Relaxed structures: Sb2SeTe2

Sheets with different numbers of (0001) layers were taken from layered Sb2SeTe2, stacked as in the bulk. Indices refer to the conventional cell of the ordered crystal (R-3m). Each sheet stands free in vacuum, and its atoms and in-plane lattice relaxed.

A sheet of Sb2SeTe2 (R-3m), 2 layers, relaxed in PBE+D3(BJ) (Quantum ESPRESSO):
10
Lattice="4.1771 0 0 -2.0885 3.6174 0 0 0 29.8022" pbc="T T F"
Te 0 2.412 6.473
Sb 2.089 1.206 8.218
Se 0 0 10.002
Sb 0 2.412 11.777
Te 2.089 1.206 13.537
Te 0 0 16.265
Sb 0 2.412 18.025
Se 2.089 1.206 19.801
Sb 0 0 21.584
Te 0 2.412 23.33

A sheet of Sb2SeTe2 (R-3m), 3 layers, relaxed in PBE+D3(BJ) (Quantum ESPRESSO):
15
Lattice="4.1807 0 0 -2.0904 3.6206 0 0 0 39.5721" pbc="T T F"
Te 0 2.414 6.474
Sb 2.09 1.207 8.217
Se 0 0 9.999
Sb 0 2.414 11.771
Te 2.09 1.207 13.529
Te 0 0 16.255
Sb 0 2.414 18.009
Se 2.09 1.207 19.786
Sb 0 0 21.563
Te 0 2.414 23.317
Te 2.09 1.207 26.043
Sb 0 0 27.801
Se 0 2.414 29.573
Sb 2.09 1.207 31.355
Te 0 0 33.098
